KCoZr2F11 (C2/m)

The starting structure is that of NaMnZr2F11 (C2/m), with Mn replaced by Co, and Na replaced by K.

Method
VASP relaxed the atoms and the lattice in PBE+U, with PBE PAW potentials (F, K_sv, Co, Zr_sv), a 520 eV cutoff, Gaussian smearing of 0.05 eV, U = 3.32 eV on Co d and 4×4×3 k-points along the computed cell's own vectors. r2SCAN was run once at that geometry, with no U, from the same starting spins. The spins are collinear and spin–orbit coupling is left out, so no moment has an orbital part. An atom's moment is the part within a sphere round it, so the atoms' moments needn't add up to the cell's. In a test, such moments on V to Ni lay typically 0.2 to 0.4 μB from measured ordered moments.

Computing times, on virtual CPUs of a shared server
Method | k-points | Work | Runs | Total CPU time
PBE+U (VASP) | 4×4×3 | 1 cell of 15 atoms, relaxed | 2 | 54 min
r2SCAN (VASP) | 4×4×3 | 1 cell of 15 atoms, fixed geometry | 1 | 98 min
A total includes any relaxation, mostly from another method's geometry, and further runs for band edges, spin states, other properties or references, whose cells and meshes can differ.

The PBE+U formation energy is against the pure elements, each relaxed by the same method but with no U on Co. It includes the fitted corrections of Wang et al. (2021) that the Materials Project uses: −0.462 eV for each F and −1.638 eV for each Co. In a test on known compounds, such values lay typically 0.05 eV per atom from measured enthalpies, and over 0.18 in one case of ten. It doesn't show whether the crystal is stable against other compounds.

Structure
The crystal is monoclinic (C2/m). Its 15-atom cell in JSON:
{"lattice_angstrom": [[4.7196, -3.5337, 0.0746], [4.7196, 3.5337, 0.0746], [-3.4046, 0.0, 7.0448]], "species": ["F", "F", "F", "F", "F", "F", "F", "F", "F", "F", "F", "K", "Co", "Zr", "Zr"], "fractional": [[0.8153, 0.2424, 0.3229], [0.7576, 0.1847, 0.6771], [0.1847, 0.7576, 0.6771], [0.2424, 0.8153, 0.3229], [0.5, 0.5, 0.5], [0.3401, 0.6599, 0.0], [0.6599, 0.3401, 0.0], [0.2392, 0.2392, 0.6521], [0.7608, 0.7608, 0.3479], [0.2929, 0.2929, 0.1265], [0.7071, 0.7071, 0.8735], [0.0, 0.0, 0.0], [0.0, 0.0, 0.5], [0.5204, 0.5204, 0.245], [0.4796, 0.4796, 0.755]]}

Spin moments in μB, in the same order of atoms:
PBE+U: 0.02 0.02 0.02 0.02 0.00 0.00 0.00 0.02 0.02 0.00 0.00 0.00 2.82 0.01 0.01
r2SCAN: 0.02 0.02 0.02 0.02 0.00 0.00 0.00 0.03 0.03 0.00 0.00 0.00 2.80 0.01 0.01

Results
Net spin moment of the 15-atom cell: PBE+U gives 3.00 μB, r2SCAN gives 3.00 μB
Formation energy: PBE+U gives −3.640 eV/atom
Volume: PBE+U gives 15.78 Å³ per atom

In PBE+U the state given has parallel spins, and a gap at the computed k-points. Its spins started with sizes of 4 μB on Co. The crystal was relaxed from a start with parallel spins. No other order was tried, so the true one is left open. The relaxation kept the symmetry of the atoms and their starting spins. Any distortions of under 0.02 Å were then averaged out.